Crystal record: Li2BaNb2O7 (I4/mmm)

This crystal was derived from Li2SrNb2O7 (I4/mmm) by replacing Sr by Ba.

We optimised the atoms and lattice with plane-wave r2SCAN in VASP, keeping the symmetry. We then ran G0W0@r2SCAN (VASP) on the result. For comparison we relaxed it with PBEsol (VASP) and the machine-learned potential SevenNet-0.

Computing times, on virtual CPUs of a shared AMD EPYC server
Method | k-points | One run
r2SCAN (VASP) | 6×6×6 | 4 min on 2 CPUs
PBEsol (VASP) | 6×6×6 | 2.9 min on 1 CPU
SCAN (VASP) | 6×6×6 | 4.7 min on 2 CPUs
TASK (VASP) | 6×6×6 | 4.3 min on 1 CPU
HSE06 (VASP) | 4×4×4 | 18 min on 16 CPUs
G0W0@r2SCAN (VASP) | 4×4×4 | 17 min on 16 CPUs
SevenNet-0 | n/a | under 1 s on 1 CPU
One run is the wall time to compute the 12-atom cell from scratch, at fixed geometry with those k-points, plus any analysis of its bands, orbitals and charges, which differs between methods.

The G0W0@r2SCAN gap is rough, as its basis and k-mesh aren't fully converged.

The crystal is tetragonal, I4/mmm (No. 139), with a = 4.002 Å, c = 17.916 Å. Its sites are Li 4d (0, 1/2, 1/4); O 8g (0, 1/2, 0.1124), 4e (0, 0, 0.2763), 2b (0, 0, 1/2); Ba 2a (0, 0, 0); Nb 4e (0, 0, 0.3796). Li has 4 O at 2.06 Å; Nb has 6 O at 1.85 to 2.16 Å.

At 0 K, SevenNet-0 finds it unstable, with imaginary vibration at the zone centre (down to 89i cm⁻¹).

Band gap (eV): r2SCAN gives 2.06, G0W0@r2SCAN gives 2.99, PBEsol gives 1.61
Formation energy (eV/atom): r2SCAN gives −2.965, PBEsol gives −2.789, SevenNet-0 gives −2.624
Volume per atom (Å³): r2SCAN gives 11.95, PBEsol gives 11.88, SevenNet-0 gives 12.62
Harmonic-mean electron mass (m_e): r2SCAN gives 0.449, PBEsol gives 0.410
Harmonic-mean hole mass (m_e): r2SCAN gives 1.56, PBEsol gives 1.49

In r2SCAN the gap is indirect; the valence edge is mainly O p; the conduction edge is mainly Nb d.